Relaxed structures: Mn2STe

A uniaxial stress strained Mn2STe along [100]. Positive strain is tensile. Indices refer to the conventional cell of the ordered crystal (Cm). The atoms and the rest of the lattice relaxed, so that the only stress is the imposed one.

Mn2STe (Pm), spin-polarized, relaxed in PBE (CP2K):
{"group": "Pm", "cell": {"a": 7.128, "b": 4.176, "c": 7.145, "beta": 107.63}, "sites": [["Mn", "1a", 0.0024, 0, 0.0403], ["Mn", "1a", 0.4967, 0, 0.4595], ["Mn", "1b", 0.5025, 0.5, 0.0403], ["Mn", "1b", 0.9966, 0.5, 0.4595], ["S", "1a", 0.1371, 0, 0.3868], ["S", "1b", 0.6371, 0.5, 0.3869], ["Te", "1a", 0.6138, 0, 0.8634], ["Te", "1b", 0.1138, 0.5, 0.8634]]}

Mn2STe (Pm), -0.75% uniaxial strain along [100], spin-polarized, relaxed in PBEsol (Quantum ESPRESSO) (doubtful):
{"group": "Pm", "cell": {"a": 6.478, "b": 4.052, "c": 6.822, "beta": 104.23}, "sites": [["Mn", "1a", 0.5759, 0, 0.4983], ["Mn", "1a", 0.9406, 0, 0.0129], ["Mn", "1b", 0.5762, 0.5, 0.9984], ["Mn", "1b", 0.9405, 0.5, 0.513], ["S", "1a", 0.5932, 0, 0.8405], ["S", "1b", 0.5932, 0.5, 0.3406], ["Te", "1a", 0.1401, 0, 0.3982], ["Te", "1b", 0.1403, 0.5, 0.8982]]}

Mn2STe (Pm), -0.75% uniaxial strain along [100], spin-polarized, relaxed in PBE (CP2K):
{"group": "Cm", "cell": {"a": 7.076, "b": 4.187, "c": 7.149, "beta": 107.32}, "sites": [["Mn", "2a", 0.0027, 0.5, 0.5401], ["Mn", "2a", 0.4969, 0.5, 0.9594], ["S", "2a", 0.3635, 0.5, 0.6135], ["Te", "2a", 0.3869, 0, 0.137]]}

Mn2STe (Pm), +0.75% uniaxial strain along [100], spin-polarized, relaxed in PBEsol (Quantum ESPRESSO) (doubtful):
{"group": "Pm", "cell": {"a": 6.486, "b": 4.024, "c": 6.926, "beta": 104.83}, "sites": [["Mn", "1a", 0.5752, 0, 0.4995], ["Mn", "1a", 0.9412, 0, 0.0144], ["Mn", "1b", 0.5754, 0.5, 0.9995], ["Mn", "1b", 0.9412, 0.5, 0.5147], ["S", "1a", 0.594, 0, 0.8389], ["S", "1b", 0.5941, 0.5, 0.339], ["Te", "1a", 0.1394, 0, 0.3969], ["Te", "1b", 0.1397, 0.5, 0.8971]]}

Mn2STe (Pm), +0.75% uniaxial strain along [100], spin-polarized, relaxed in PBE (CP2K):
{"group": "Cm", "cell": {"a": 7.185, "b": 4.163, "c": 7.143, "beta": 107.9}, "sites": [["Mn", "2a", 0.0019, 0, 0.04], ["Mn", "2a", 0.4957, 0, 0.4591], ["S", "2a", 0.1376, 0, 0.3871], ["Te", "2a", 0.1148, 0.5, 0.8638]]}

Mn2STe (Pm), +1.5% uniaxial strain along [100], spin-polarized, relaxed in PBEsol (Quantum ESPRESSO) (doubtful):
{"group": "Cm", "cell": {"a": 6.978, "b": 4.008, "c": 6.482, "beta": 105.1}, "sites": [["Mn", "2a", 0.4844, 0.5, 0.0588], ["Mn", "2a", 0.5, 0, 0.4246], ["S", "2a", 0.1621, 0, 0.4058], ["Te", "2a", 0.1035, 0.5, 0.8608]]}

Mn2STe (Pm), +1.5% uniaxial strain along [100], spin-polarized, relaxed in PBE (CP2K):
{"group": "Pm", "cell": {"a": 7.141, "b": 4.151, "c": 7.24, "beta": 108.19}, "sites": [["Mn", "1a", 0.5412, 0, 0.5055], ["Mn", "1a", 0.9603, 0, 0.9981], ["Mn", "1b", 0.5413, 0.5, 0.0055], ["Mn", "1b", 0.9604, 0.5, 0.4984], ["S", "1a", 0.6126, 0, 0.8623], ["S", "1b", 0.6127, 0.5, 0.3623], ["Te", "1a", 0.1357, 0, 0.3838], ["Te", "1b", 0.1358, 0.5, 0.884]]}

Mn2STe (Pm), +1.5% uniaxial strain along [100], other dimensions held, spin-polarized, relaxed in PBEsol (Quantum ESPRESSO) (doubtful):
{"group": "Cm", "cell": {"a": 6.977, "b": 4.041, "c": 6.498, "beta": 104.77}, "sites": [["Mn", "2a", 0.0001, 0.5, 0.4266], ["Mn", "2a", 0.4855, 0.5, 0.0574], ["S", "2a", 0.1599, 0, 0.4045], ["Te", "2a", 0.1045, 0.5, 0.8615]]}

Mn2STe (Pm), +1.5% uniaxial strain along [100], other dimensions held, spin-polarized, relaxed in PBE (CP2K):
{"group": "Cm", "cell": {"a": 7.238, "b": 4.176, "c": 7.156, "beta": 107.84}, "sites": [["Mn", "2a", 0.0028, 0, 0.0392], ["Mn", "2a", 0.494, 0, 0.4597], ["S", "2a", 0.1361, 0, 0.3864], ["Te", "2a", 0.1171, 0.5, 0.8647]]}
